Trigonal Ti7Fe6 from first principles

This crystal was modelled from Ti7Co6 (R-3m) by replacing Co by Fe.

How was it computed?
The geometry is from PBEsol (420 eV cutoff) under symmetry constraints. Values from the machine-learned potential SevenNet-0 follow a separate relaxation.

Computing times, on virtual CPUs of a shared AMD EPYC server
Method | k-points | One run
PBEsol | 8×8×8 | 1.8 min on 2 CPUs
SevenNet-0 | n/a | under 1 s on 1 CPU
PBEsol+DMFT (w2dynamics) | 8×8×8 | not given
One run is the wall time to compute the 13-atom cell from scratch, at fixed geometry with those k-points, plus any analysis of its bands, orbitals and charges, which differs between methods. DMFT's k-points and times are for primitive cells, which can have fewer atoms, and one run covers its bands and all the iterations of its loop.

The density of states is a broadened average over interpolated bands, and can be 20% or more from the value at the Fermi level itself. Bulk Ti7Fe6 was computed with parallel spins. At its relaxed geometry under PBEsol, the lower of two antiparallel starts ends within 15 meV per magnetic atom, so the true order is left open.

Where are the atoms?
data_Ti7Fe6
_symmetry_space_group_name_H-M 'R-3m'
_symmetry_Int_Tables_number 166
_cell_length_a 4.807
_cell_length_b 4.807
_cell_length_c 25.77
_cell_angle_alpha 90
_cell_angle_beta 90
_cell_angle_gamma 120
loop_
_atom_site_label
_atom_site_fract_x
_atom_site_fract_y
_atom_site_fract_z
Ti1 0 0 0
Ti2 0 0 0.1675
Ti3 0 0 0.3489
Ti4 0 0 0.451
Fe1 0.339 0.1695 0.0766

What is known of its stability?
At 0 K, SevenNet-0 finds no imaginary vibration in a supercell of 52 atoms.

What does the calculation predict?
Property | PBEsol | SevenNet-0
Formation energy (eV/atom) | −0.289 | −0.330
Spin moment per atom (μB) | 0.40 | n/a
Volume per atom (Å³) | 13.22 | 13.40
Bulk modulus (GPa) | n/a | 121
Density of states within 0.4 eV of E_F (states/eV per atom) | 1.09 | n/a

It has no band gap in PBEsol, and the states at the Fermi level are mainly Ti d and Fe d. The force field EAM disagrees on the volume per atom, giving 14.40 Å³. r2SCAN in a DFT program has no result, as its electronic state failed the program's own checks. The hybrid HSE06 in a DFT program has no result, as its electronic state failed the program's own checks. Dynamical mean-field theory (PBEsol+DMFT in w2dynamics; U = 6.6 eV and J = 0.82 eV on Fe d; U = 3.7 eV and J = 0.57 eV on Ti d) describes the paramagnet at 600 K. Such results depend on U and J. The paramagnet is a Fermi liquid. It has a mass enhancement of 1.6 and no large unscreened d moment.